Computed properties of Pb3Zn2Se2Te3 (Immm)

Pb3Zn2Se2Te3 was modelled from Pb3Hg2Se2Te3 (Immm; itself made from PbTe by substitution) by replacing Hg by Zn.

Structure relaxed by r2SCAN in the program VASP. Also run on that structure: the hybrid HSE06 (VASP). Relaxed separately: PBEsol (VASP).

Computing times, on virtual CPUs of a shared AMD EPYC server
Method | k-points | One run
r2SCAN (VASP) | 7×7×7 | 3.8 min on 16 CPUs
PBEsol (VASP) | 7×7×7 | 3.4 min on 4 CPUs
HSE06 (VASP) | 4×4×4 | 41 min on 16 CPUs
One run is the wall time to compute the 10-atom cell from scratch, at fixed geometry with those k-points, plus any analysis of its bands, orbitals and charges, which differs between methods.

A machine-learned potential finds that this structure, once disturbed, distorts and gains at least 94 meV per atom. Spin-orbit coupling is left out of the properties listed below, though the crystal holds Pb and Te.

Property | Method and value
Band gap (eV) | r2SCAN gives 0.14, HSE06 gives 0.38, PBEsol gives 0.00
Formation energy (eV/atom) | r2SCAN gives −0.420, PBEsol gives −0.299
Volume per atom (Å³) | r2SCAN gives 28.54, PBEsol gives 27.48

At 0 K, the machine-learned potential MACE-MPA-0 finds it unstable, with imaginary vibration at the zone centre (down to 117i cm⁻¹).

The crystal is orthorhombic (Immm). Its primitive cell in JSON:
{"lattice_angstrom": [[-4.1145, 0.0, 0.0], [0.0, 6.4035, 0.0], [2.0572, -3.2018, -10.8332]], "species": ["Se", "Se", "Te", "Te", "Te", "Zn", "Zn", "Pb", "Pb", "Pb"], "fractional": [[0.2832, 0.2832, 0.5663], [0.7168, 0.7168, 0.4337], [0.8825, 0.8825, 0.7649], [0.1175, 0.1175, 0.2351], [0.5, 0.5, 0.0], [0.2888, 0.7888, 0.5775], [0.7112, 0.2112, 0.4225], [0.8867, 0.3867, 0.7735], [0.1133, 0.6133, 0.2265], [0.5, 0.0, 0.0]]}